Relaxed structures: In2AsBi

Sheets with different numbers of (001) layers were taken from layered In2AsBi, stacked as in the bulk. Each sheet stands free in vacuum, and its atoms and in-plane lattice relaxed.

In2AsBi (P4mm), relaxed in rev-vdW-DF2 (VASP):
{"group": "P4mm", "cell": {"a": 4.74, "c": 4.89}, "sites": [["As", "1b", 0.5, 0.5, 0.3518], ["Bi", "1a", 0, 0, 0.6131], ["In", "2c", 0, 0.5, 0.0175]]}

A sheet of In2AsBi (P4mm), 1 layer, relaxed in r2SCAN+D3(BJ) (VASP):
4
Lattice="4.5095 0 0 0 4.5095 0 0 0 16.6123" pbc="T T F"
As 2.255 2.255 6.497
In 2.255 0 8.131
In 0 2.255 8.131
Bi 0 0 10.122

A sheet of In2AsBi (P4mm), 1 layer, relaxed in rev-vdW-DF2 (VASP):
4
Lattice="4.5375 0 0 0 4.5375 0 0 0 16.6123" pbc="T T F"
As 2.269 2.269 6.471
In 2.269 0 8.131
In 0 2.269 8.131
Bi 0 0 10.149

A sheet of In2AsBi (P4mm), 2 layers, relaxed in r2SCAN+D3(BJ) (VASP):
8
Lattice="4.5738 0 0 0 4.5738 0 0 0 21.5024" pbc="T T F"
As 2.287 2.287 6.345
In 2.287 0 7.94
In 0 2.287 7.94
Bi 0 0 9.927
As 2.287 2.287 11.583
In 2.287 0 13.214
In 0 2.287 13.214
Bi 0 0 15.161

A sheet of In2AsBi (P4mm), 2 layers, relaxed in rev-vdW-DF2 (VASP):
8
Lattice="4.651 0 0 0 4.651 0 0 0 21.5024" pbc="T T F"
As 2.325 2.325 6.48
In 2.325 0 8.065
In 0 2.325 8.065
Bi 0 0 10.091
As 2.325 2.325 11.414
In 2.325 0 13.089
In 0 2.325 13.089
Bi 0 0 15.03

A sheet of In2AsBi (P4mm), 3 layers, relaxed in r2SCAN+D3(BJ) (VASP):
12
Lattice="4.5977 0 0 0 4.5977 0 0 0 26.3924" pbc="T T F"
As 2.299 2.299 6.219
In 2.299 0 7.802
In 0 2.299 7.802
Bi 0 0 9.782
As 2.299 2.299 11.402
In 2.299 0 13.018
In 0 2.299 13.018
Bi 0 0 14.968
As 2.299 2.299 16.629
In 2.299 0 18.25
In 0 2.299 18.25
Bi 0 0 20.188

A sheet of In2AsBi (P4mm), 3 layers, relaxed in rev-vdW-DF2 (VASP):
12
Lattice="4.689 0 0 0 4.689 0 0 0 26.3924" pbc="T T F"
As 2.345 2.345 6.482
In 2.345 0 8.051
In 0 2.345 8.051
Bi 0 0 10.074
As 2.345 2.345 11.392
In 2.345 0 13.035
In 0 2.345 13.035
Bi 0 0 15.032
As 2.345 2.345 16.316
In 2.345 0 17.977
In 0 2.345 17.977
Bi 0 0 19.905
